Relaxed structures: CaOCl

One point defect at a time was put into a sheet of CaOCl: O vacancy; Cl vacancy. The perfect cell has 24 atoms. Its lattice was held, and the atoms relaxed.

A sheet of CaOCl, relaxed in HSE06:
24
Lattice="7.629 -0.0449 0 -2.6024 7.1715 0 0 0 18.7494" pbc="T T F"
Cl 6.804 0.537 6.506
Cl 2.99 0.559 6.506
Cl 1.689 4.145 6.506
Cl 5.503 4.122 6.506
Ca -0.19 2.802 7.938
Ca 3.624 2.78 7.938
Ca -1.491 6.388 7.938
Ca 2.323 6.365 7.938
O 0.834 1.182 9.375
O 4.648 1.16 9.375
O 1.68 2.381 9.375
O 5.494 2.359 9.375
O 3.347 4.745 9.375
O -0.468 4.768 9.375
O 4.193 5.945 9.375
O 0.378 5.967 9.375
Ca 6.518 0.739 10.812
Ca 2.703 0.761 10.812
Ca 1.402 4.347 10.812
Ca 5.217 4.325 10.812
Cl -0.477 3.004 12.244
Cl 3.338 2.982 12.244
Cl -1.778 6.59 12.244
Cl 2.037 6.567 12.244

A sheet of CaOCl, relaxed in PBEsol:
24
Lattice="7.5395 -0.0379 0 -2.5658 7.0896 0 0 0 18.7494" pbc="T T F"
Cl 6.72 0.54 6.518
Cl 2.95 0.559 6.518
Cl 1.667 4.104 6.518
Cl 5.437 4.085 6.518
Ca 3.588 2.749 7.943
Ca -0.181 2.768 7.943
Ca -1.464 6.313 7.943
Ca 2.306 6.294 7.943
O 4.587 1.139 9.375
O 0.817 1.158 9.375
O 5.44 2.349 9.375
O 1.67 2.368 9.375
O -0.466 4.703 9.375
O 3.304 4.684 9.375
O 0.387 5.913 9.375
O 4.157 5.894 9.375
Ca 6.438 0.739 10.807
Ca 2.668 0.758 10.807
Ca 1.385 4.303 10.807
Ca 5.155 4.284 10.807
Cl 3.307 2.947 12.231
Cl -0.463 2.966 12.231
Cl -1.746 6.511 12.231
Cl 2.024 6.492 12.231

A sheet of CaOCl, relaxed in r2SCAN:
24
Lattice="7.599 -0.0349 0 -2.5829 7.1467 0 0 0 18.7494" pbc="T T F"
Cl 6.77 0.55 6.505
Cl 2.971 0.567 6.505
Cl 1.679 4.14 6.505
Cl 5.479 4.123 6.505
Ca -0.182 2.791 7.936
Ca 3.617 2.774 7.936
Ca 2.326 6.347 7.936
Ca -1.474 6.364 7.936
O 0.824 1.168 9.375
O 4.624 1.151 9.375
O 1.684 2.387 9.375
O 5.483 2.37 9.375
O -0.467 4.742 9.375
O 3.332 4.724 9.375
O 4.192 5.943 9.375
O 0.392 5.961 9.375
Ca 6.49 0.747 10.813
Ca 2.69 0.765 10.813
Ca 1.399 4.338 10.813
Ca 5.198 4.321 10.813
Cl -0.463 2.989 12.245
Cl 3.337 2.971 12.245
Cl 2.045 6.545 12.245
Cl -1.754 6.562 12.245

A neutral O vacancy in a sheet of CaOCl, 24-atom cell, relaxed in HSE06:
23
Lattice="7.629 -0.0449 0 -2.6024 7.1715 0 0 0 18.7494" pbc="T T F"
Cl 3.058 0.581 6.476
Cl 5.449 3.952 6.503
Cl 1.638 4.235 6.546
Cl 6.953 0.525 6.553
Ca -1.393 6.203 7.733
Ca -0.128 2.787 8.003
Ca 2.381 6.435 7.96
Ca 3.473 2.774 8.063
O -0.464 4.772 9.345
O 0.314 6.015 9.312
O 4.651 1.165 9.404
O 1.613 2.287 9.375
O 5.56 2.314 9.438
O 3.421 4.85 9.375
O 4.272 6.056 9.375
Ca 2.668 0.815 10.746
Ca 1.447 4.203 10.687
Ca 5.263 4.402 10.79
Ca 6.311 0.769 11.017
Cl 3.439 2.964 12.204
Cl 1.894 6.459 12.247
Cl -1.839 6.726 12.197
Cl -0.479 3.076 12.273

A neutral O vacancy in a sheet of CaOCl, 24-atom cell, relaxed in PBEsol:
23
Lattice="7.5395 -0.0379 0 -2.5658 7.0896 0 0 0 18.7494" pbc="T T F"
Cl 3.02 0.586 6.493
Cl 5.375 3.926 6.52
Cl 6.861 0.527 6.551
Cl 1.61 4.191 6.567
Ca -1.372 6.143 7.75
Ca -0.131 2.75 8.001
Ca 2.363 6.364 7.962
Ca 3.439 2.745 8.075
O -0.463 4.703 9.342
O 0.328 5.952 9.32
O 4.586 1.142 9.407
O 1.591 2.255 9.375
O 5.497 2.306 9.43
O 3.382 4.795 9.375
O 4.242 6.014 9.375
Ca 2.634 0.799 10.748
Ca 1.432 4.161 10.674
Ca 5.202 4.361 10.788
Ca 6.247 0.77 10.999
Cl 3.408 2.923 12.183
Cl 1.895 6.381 12.229
Cl -1.806 6.64 12.199
Cl -0.461 3.042 12.257

A neutral O vacancy in a sheet of CaOCl, 24-atom cell, relaxed in r2SCAN:
23
Lattice="7.599 -0.0349 0 -2.5829 7.1467 0 0 0 18.7494" pbc="T T F"
Cl 6.911 0.54 6.542
Cl 3.046 0.591 6.474
Cl 5.413 3.973 6.511
Cl 1.627 4.223 6.549
Ca -1.381 6.204 7.75
Ca -0.135 2.779 7.991
Ca 2.383 6.413 7.955
Ca 3.467 2.765 8.067
O -0.466 4.744 9.343
O 0.337 5.999 9.322
O 4.626 1.153 9.406
O 1.597 2.264 9.375
O 5.538 2.331 9.427
O 3.408 4.832 9.375
O 4.273 6.059 9.375
Ca 1.441 4.194 10.682
Ca 2.664 0.805 10.758
Ca 5.242 4.397 10.795
Ca 6.308 0.78 11
Cl 3.432 2.95 12.201
Cl 1.927 6.432 12.239
Cl -1.81 6.692 12.207
Cl -0.466 3.068 12.275

A neutral Cl vacancy in a sheet of CaOCl, 24-atom cell, spin-polarized, relaxed in HSE06:
23
Lattice="7.629 -0.0449 0 -2.6024 7.1715 0 0 0 18.7494" pbc="T T F"
Cl 2.975 0.568 6.429
Cl 1.633 4.105 6.521
Cl 6.909 0.545 6.585
Cl 5.494 4.123 6.566
Ca 2.308 6.39 7.811
Ca 3.598 2.741 7.903
Ca -0.241 2.825 8.045
Ca -1.348 6.319 8.061
O 3.335 4.738 9.298
O 4.166 5.936 9.347
O 0.569 6.226 9.328
O 4.633 1.163 9.374
O 1.689 2.385 9.408
O 0.812 1.211 9.493
O 5.48 2.35 9.539
O -0.638 4.448 9.651
Ca 1.388 4.522 10.595
Ca 6.469 0.608 10.68
Ca 2.736 0.754 10.787
Ca 5.08 4.353 10.764
Cl 3.196 3.051 12.28
Cl -1.844 6.609 12.283
Cl 2.053 6.601 12.315

A neutral Cl vacancy in a sheet of CaOCl, 24-atom cell, spin-polarized, relaxed in PBEsol:
23
Lattice="7.5395 -0.0379 0 -2.5658 7.0896 0 0 0 18.7494" pbc="T T F"
Cl 2.929 0.56 6.45
Cl 1.621 4.058 6.529
Cl 6.83 0.545 6.594
Cl 5.433 4.094 6.574
Ca 2.293 6.314 7.819
Ca 3.574 2.706 7.911
Ca -0.227 2.791 8.037
Ca -1.328 6.245 8.073
O 3.289 4.678 9.293
O 4.127 5.886 9.347
O 0.574 6.16 9.334
O 4.57 1.128 9.369
O 1.686 2.375 9.403
O 0.798 1.195 9.495
O 5.419 2.352 9.524
O -0.641 4.393 9.641
Ca 1.372 4.468 10.599
Ca 6.39 0.621 10.677
Ca 2.704 0.751 10.787
Ca 5.008 4.317 10.771
Cl 3.158 3.014 12.273
Cl -1.808 6.533 12.265
Cl 2.045 6.519 12.299

A neutral Cl vacancy in a sheet of CaOCl, 24-atom cell, spin-polarized, relaxed in r2SCAN:
23
Lattice="7.599 -0.0349 0 -2.5829 7.1467 0 0 0 18.7494" pbc="T T F"
Cl 2.956 0.568 6.434
Cl 1.632 4.096 6.517
Cl 6.88 0.556 6.58
Cl 5.474 4.13 6.56
Ca 2.316 6.367 7.812
Ca 3.602 2.732 7.904
Ca -0.229 2.813 8.032
Ca -1.335 6.296 8.066
O 3.319 4.719 9.297
O 0.583 6.213 9.333
O 4.609 1.141 9.371
O 1.7 2.394 9.402
O 4.162 5.937 9.35
O 0.804 1.205 9.495
O 5.459 2.368 9.524
O -0.645 4.424 9.646
Ca 1.381 4.505 10.604
Ca 6.441 0.631 10.686
Ca 2.726 0.759 10.791
Ca 5.052 4.352 10.776
Cl 3.186 3.036 12.288
Cl -1.814 6.584 12.281
Cl 2.064 6.574 12.315
